Relaxed structures: Cd2I3Cl3

Biaxial strain was applied to Cd2I3Cl3 in the (001) plane. Positive strain is tensile. Indices refer to the conventional cell of the ordered crystal (C2). The atoms and the rest of the lattice relaxed, so that the only stress is the imposed one.

Cd2I3Cl3 (C2), +1% biaxial strain in the (001) plane, relaxed in PBEsol:
{"group": "C2", "cell": {"a": 12.737, "b": 6.546, "c": 10.231, "beta": 126.78}, "sites": [["Cd", "4c", 0.1895, 0.9961, 0.073], ["Cl", "2a", 0, 0.7818, 0], ["Cl", "4c", 0.2492, 0.2194, 0.3092], ["I", "2b", 0, 0.7167, 0.5], ["I", "4c", 0.0957, 0.2496, 0.8085]]}

Cd2I3Cl3 (C2), +2% biaxial strain in the (001) plane, relaxed in PBEsol:
{"group": "C2", "cell": {"a": 12.863, "b": 6.61, "c": 10.248, "beta": 127.44}, "sites": [["Cd", "4c", 0.1892, 0.9959, 0.0714], ["Cl", "2a", 0, 0.7873, 0], ["Cl", "4c", 0.2495, 0.219, 0.3076], ["I", "2b", 0, 0.7167, 0.5], ["I", "4c", 0.0977, 0.2475, 0.8066]]}

Cd2I3Cl3 (C2), +3% biaxial strain in the (001) plane, relaxed in PBEsol (doubtful):
{"group": "C2", "cell": {"a": 12.989, "b": 6.675, "c": 10.231, "beta": 128.04}, "sites": [["Cd", "4c", 0.1889, 0.9956, 0.0699], ["Cl", "2a", 0, 0.7929, 0], ["Cl", "4c", 0.2499, 0.2191, 0.3069], ["I", "2b", 0, 0.7174, 0.5], ["I", "4c", 0.1003, 0.2446, 0.8039]]}

Cd2I3Cl3 (C2), +3% biaxial strain in the (001) plane, other dimensions held, relaxed in PBEsol:
{"group": "C2", "cell": {"a": 12.989, "b": 6.675, "c": 10.293, "beta": 126.82}, "sites": [["Cd", "4c", 0.1901, 0.9984, 0.073], ["Cl", "2a", 0, 0.7987, 0], ["Cl", "4c", 0.2463, 0.7139, 0.6885], ["I", "2b", 0, 0.7106, 0.5], ["I", "4c", 0.1028, 0.2475, 0.8114]]}
